Relaxed structures: Pb3SiC2

One point defect at a time was put into a sheet of Pb3SiC2: Si-on-Pb antisite (next to 1 Si); Si vacancy; Pb-on-Si antisite. The perfect cell has 24 atoms. Its lattice was held, and the atoms relaxed.

A sheet of Pb3SiC2, relaxed in RPBE (SIESTA):
24
Lattice="-6.8746 0 0 3.4373 -5.9536 0 0 0 22.108" pbc="T T F"
Pb -1.719 -2.977 6.474
Pb 1.719 -2.977 6.474
Pb -3.437 0 6.474
Pb 0 0 6.474
C -1.719 -2.977 8.811
C 1.719 -2.977 8.811
C -3.437 0 8.811
C 0 0 8.811
Pb -1.719 -4.961 9.863
Pb 1.719 -4.961 9.863
Pb -3.437 -1.985 9.863
Pb 0 -1.985 9.863
C -1.719 -4.961 12.296
C 1.719 -4.961 12.296
C -3.437 -1.985 12.296
C 0 -1.985 12.296
Si -3.437 -3.969 12.823
Si 0 -3.969 12.823
Si -5.156 -0.992 12.823
Si -1.719 -0.992 12.823
Pb -3.437 -3.969 15.646
Pb 0 -3.969 15.646
Pb -5.156 -0.992 15.646
Pb -1.719 -0.992 15.646

A neutral Si-on-Pb antisite (next to 1 Si) in a sheet of Pb3SiC2, 24-atom cell, relaxed in PBEsol (VASP):
24
Lattice="-6.697 0 0 3.3485 -5.7998 0 0 0 22.108" pbc="T T F"
Pb 0.007 -5.796 6.611
Pb -1.687 -2.896 6.611
Pb 1.671 -2.901 6.632
Pb -0.003 -0.013 6.611
C 0.004 -5.791 8.871
C -1.69 -2.901 8.871
C 1.671 -2.901 8.892
C 0.003 -0.013 8.871
Pb -1.677 -4.835 9.899
Pb 1.684 -4.838 9.906
Pb -3.355 -1.922 9.906
Pb -0.012 -1.944 9.906
C -1.677 -4.835 12.27
C 1.688 -4.831 12.263
C -0.008 -1.951 12.263
C -3.362 -1.922 12.263
Si -3.341 -3.85 12.786
Si 0.007 -3.886 12.786
Si -5.046 -0.968 12.786
Si -1.677 -0.968 12.793
Si -1.677 -0.968 15.171
Pb 0.229 -4.239 15.539
Pb -3.146 -3.482 15.539
Pb -5.462 -0.984 15.539

A neutral Si-on-Pb antisite (next to 1 Si) in a sheet of Pb3SiC2, 24-atom cell, relaxed in RPBE (SIESTA):
24
Lattice="-6.8746 0 0 3.4373 -5.9536 0 0 0 22.108" pbc="T T F"
Pb 0.003 -5.95 6.473
Pb -1.729 -2.976 6.473
Pb 1.716 -2.978 6.5
Pb -0.001 -0.01 6.473
C 0.004 -5.946 8.815
C -1.733 -2.977 8.815
C 1.716 -2.978 8.841
C 0.002 -0.013 8.815
Pb -1.722 -4.963 9.876
Pb 1.728 -4.967 9.883
Pb -3.443 -1.973 9.883
Pb -0.012 -1.995 9.883
C -1.722 -4.963 12.325
C 1.733 -4.959 12.312
C -3.452 -1.973 12.312
C -0.008 -2.003 12.312
Si 0.01 -3.991 12.846
Si -3.429 -3.949 12.846
Si -5.183 -0.994 12.846
Si -1.722 -0.994 12.845
Si -1.722 -0.994 15.24
Pb 0.263 -4.392 15.656
Pb -3.209 -3.529 15.656
Pb -5.657 -1.014 15.656

A neutral Si vacancy in a sheet of Pb3SiC2, 24-atom cell, relaxed in PBEsol (VASP):
23
Lattice="-6.697 0 0 3.3485 -5.7998 0 0 0 22.108" pbc="T T F"
Pb -1.674 -2.89 6.697
Pb 1.674 -2.9 6.729
Pb -3.34 -0.005 6.697
Pb -0.008 -0.005 6.697
C -1.674 -2.894 8.965
C 1.674 -2.9 8.989
C -3.343 -0.003 8.965
C -0.005 -0.003 8.965
Pb -1.674 -4.833 9.987
Pb 1.674 -4.843 10.033
Pb -3.34 -1.928 10.033
Pb -0.009 -1.928 10.033
C -1.674 -4.833 12.338
C 1.674 -4.689 12.344
C -3.474 -2.006 12.344
C 0.125 -2.006 12.344
Si -3.376 -3.851 12.829
Si 0.027 -3.851 12.829
Si -5.023 -0.998 12.829
Pb -1.674 -0.967 13.482
Pb -3.357 -3.861 15.589
Pb 0.009 -3.861 15.589
Pb -5.023 -0.977 15.589

A neutral Si vacancy in a sheet of Pb3SiC2, 24-atom cell, relaxed in RPBE (SIESTA):
23
Lattice="-6.8746 0 0 3.4373 -5.9536 0 0 0 22.108" pbc="T T F"
Pb -1.719 -2.969 6.565
Pb 1.719 -2.977 6.58
Pb -3.431 -0.004 6.565
Pb -0.007 -0.004 6.565
C -1.719 -2.975 8.913
C 1.719 -2.977 8.917
C -3.436 -0.001 8.913
C -0.001 -0.001 8.913
Pb -1.719 -4.961 9.982
Pb 1.719 -4.966 10.01
Pb -3.433 -1.982 10.01
Pb -0.004 -1.982 10.01
C -1.719 -4.961 12.393
C 1.719 -4.796 12.399
C -3.581 -2.067 12.399
C 0.143 -2.067 12.399
Si -3.477 -3.946 12.893
Si 0.04 -3.946 12.893
Si -5.156 -1.038 12.893
Pb -1.719 -0.992 13.543
Pb -3.445 -3.965 15.714
Pb 0.008 -3.965 15.714
Pb -5.156 -1.001 15.714

A neutral Pb-on-Si antisite in a sheet of Pb3SiC2, 24-atom cell, relaxed in PBEsol (VASP):
24
Lattice="-6.697 0 0 3.3485 -5.7998 0 0 0 22.108" pbc="T T F"
Pb -1.674 -2.896 6.566
Pb 1.674 -2.9 6.581
Pb -3.345 -0.002 6.566
Pb -0.003 -0.002 6.566
C -1.674 -2.895 8.832
C 1.674 -2.9 8.844
C -3.345 -0.002 8.832
C -0.004 -0.002 8.832
Pb -1.674 -4.833 9.845
Pb 1.674 -4.838 9.869
Pb -3.345 -1.931 9.869
Pb -0.004 -1.931 9.869
C -1.674 -4.833 12.201
C 1.674 -4.676 12.175
C -3.485 -2.012 12.175
C 0.136 -2.012 12.175
Si -3.378 -3.849 12.689
Si 0.03 -3.849 12.689
Si -5.023 -1.001 12.689
Pb -1.674 -0.967 13.177
Pb -3.347 -3.867 15.461
Pb -0.001 -3.867 15.461
Pb -5.023 -0.965 15.461
Pb -1.674 -0.967 16.232

A neutral Pb-on-Si antisite in a sheet of Pb3SiC2, 24-atom cell, relaxed in RPBE (SIESTA):
24
Lattice="-6.8746 0 0 3.4373 -5.9536 0 0 0 22.108" pbc="T T F"
Pb -1.719 -2.975 6.43
Pb 1.719 -2.977 6.433
Pb -3.436 -0.001 6.43
Pb -0.001 -0.001 6.43
C -1.719 -2.976 8.778
C 1.719 -2.977 8.778
C -3.436 0 8.778
C -0.001 0 8.778
Pb -1.719 -4.961 9.825
Pb 1.719 -4.963 9.838
Pb -3.436 -1.984 9.838
Pb -0.002 -1.984 9.838
C -1.719 -4.961 12.245
C 1.719 -4.786 12.221
C -3.589 -2.072 12.221
C 0.151 -2.072 12.221
Si -3.48 -3.945 12.738
Si 0.042 -3.945 12.738
Si -5.156 -1.041 12.738
Pb -1.719 -0.992 13.236
Pb -3.436 -3.97 15.571
Pb -0.001 -3.97 15.571
Pb -5.156 -0.991 15.571
Pb -1.719 -0.992 16.414
